Relaxed structures: HfMoSe4

The amount of Sb in HfMoSe4 was varied, by putting it in place of one Se atom (site 2 of 4) in cells of 36 and 12 atoms. In each cell the atoms and the lattice relaxed.

Sb substituting for Se (site 2 of 4) in HfMoSe4 (P-3m1), 4.17% Sb, relaxed in PBE+D3(BJ) (VASP):
{"group": "P31m", "cell": {"a": 5.923, "c": 25.762}, "sites": [["Hf", "1a", 0, 0, 0.1319], ["Hf", "2b", "1/3", "2/3", 0.1304], ["Hf", "3c", 0, 0.6679, 0.8668], ["Mo", "1a", 0, 0, 0.6202], ["Mo", "2b", "1/3", "2/3", 0.6203], ["Mo", "3c", 0, 0.6667, 0.3781], ["Sb", "1a", 0, 0, 0.9579], ["Se", "1a", 0, 0, 0.3149], ["Se", "1a", 0, 0, 0.4412], ["Se", "1a", 0, 0, 0.8001], ["Se", "2b", "1/3", "2/3", 0.3148], ["Se", "2b", "1/3", "2/3", 0.4412], ["Se", "2b", "1/3", "2/3", 0.8005], ["Se", "2b", "1/3", "2/3", 0.939], ["Se", "3c", 0, 0.6654, 0.1984], ["Se", "3c", 0, 0.6665, 0.5571], ["Se", "3c", 0, 0.6669, 0.6835], ["Se", "3c", 0, 0.6674, 0.0632]]}

Sb substituting for Se (site 2 of 4) in HfMoSe4 (P-3m1), 12.5% Sb, relaxed in PBE+D3(BJ) (VASP):
12
Lattice="3.4087 0 0 -1.7044 2.952 0 0 0 26.1774" pbc="T T T"
Se 0 1.968 1.806
Hf 1.704 0.984 3.552
Se 0 1.968 5.295
Se 1.704 0.984 8.296
Mo 0 1.968 9.929
Se 1.704 0.984 11.557
Se 0 1.968 14.542
Mo 1.704 0.984 16.172
Se 0 1.968 17.802
Se 1.704 0.984 20.792
Hf 0 1.968 22.483
Sb 1.704 0.984 24.837
